Relaxed structures: Ru2Sn3

In Ru2Sn3, every Sn atom was replaced by Si, Ge or Pb. Each began in the structure of Ru2Sn3, and the atoms and the lattice relaxed within its symmetry.

Ru2Sn3 (P-4c2), relaxed in PBEsol (Quantum ESPRESSO):
{"group": "P-4c2", "cell": {"a": 6.161, "c": 9.896}, "sites": [["Ru", "2b", 0.5, 0.5, 0.25], ["Ru", "2c", 0, 0, 0], ["Ru", "4i", 0, 0.5, 0.3749], ["Sn", "4f", 0.1786, 0.1786, 0.75], ["Sn", "8j", 0.2213, 0.3431, 0.0839]]}

Ru2Ge3 (P-4c2), relaxed in PBEsol (Quantum ESPRESSO):
{"group": "P-4c2", "cell": {"a": 5.709, "c": 9.224}, "sites": [["Ge", "4f", 0.1727, 0.1727, 0.75], ["Ge", "8j", 0.2174, 0.3496, 0.0853], ["Ru", "2b", 0.5, 0.5, 0.25], ["Ru", "2c", 0, 0, 0], ["Ru", "4i", 0, 0.5, 0.3753]]}

Ru2Pb3 (P-4c2), held on the lattice of Ru2Sn3, relaxed in PBEsol (Quantum ESPRESSO):
{"group": "P-4c2", "cell": {"a": 6.161, "c": 9.896}, "sites": [["Pb", "4f", 0.178, 0.178, 0.75], ["Pb", "8j", 0.222, 0.3443, 0.0828], ["Ru", "2b", 0.5, 0.5, 0.25], ["Ru", "2c", 0, 0, 0], ["Ru", "4i", 0, 0.5, 0.3732]]}
